Relaxed structures: Ni2Ga3

In Ni2Ga3, every Ni atom was replaced by Ag or Pt. Each began in the structure of Ni2Ga3, and the atoms and the lattice relaxed within its symmetry.

Ag2Ga3 (P-3m1), relaxed in PBEsol (our DFT code):
{"group": "P-3m1", "cell": {"a": 4.378, "c": 5.512}, "sites": [["Ag", "2d", "1/3", "2/3", 0.1617], ["Ga", "1a", 0, 0, 0], ["Ga", "2d", "1/3", "2/3", 0.6384]]}

Ag2Ga3 (P-3m1), relaxed in PBE (VASP):
{"group": "P-3m1", "cell": {"a": 4.461, "c": 5.693}, "sites": [["Ag", "2d", "1/3", "2/3", 0.1661], ["Ga", "1a", 0, 0, 0], ["Ga", "2d", "1/3", "2/3", 0.6396]]}

Pt2Ga3 (P-3m1), held on the lattice of Ni2Ga3, relaxed in PBE (VASP):
{"group": "P-3m1", "cell": {"a": 4.078, "c": 4.922}, "sites": [["Ga", "1a", 0, 0, 0], ["Ga", "2d", "1/3", "2/3", 0.6432], ["Pt", "2d", "1/3", "2/3", 0.1623]]}

Pt2Ga3 (P-3m1), held on the lattice of Ni2Ga3, relaxed in r2SCAN (our DFT code):
{"group": "P-3m1", "cell": {"a": 4.018, "c": 4.856}, "sites": [["Ga", "1a", 0, 0, 0], ["Ga", "2d", "1/3", "2/3", 0.6436], ["Pt", "2d", "1/3", "2/3", 0.163]]}
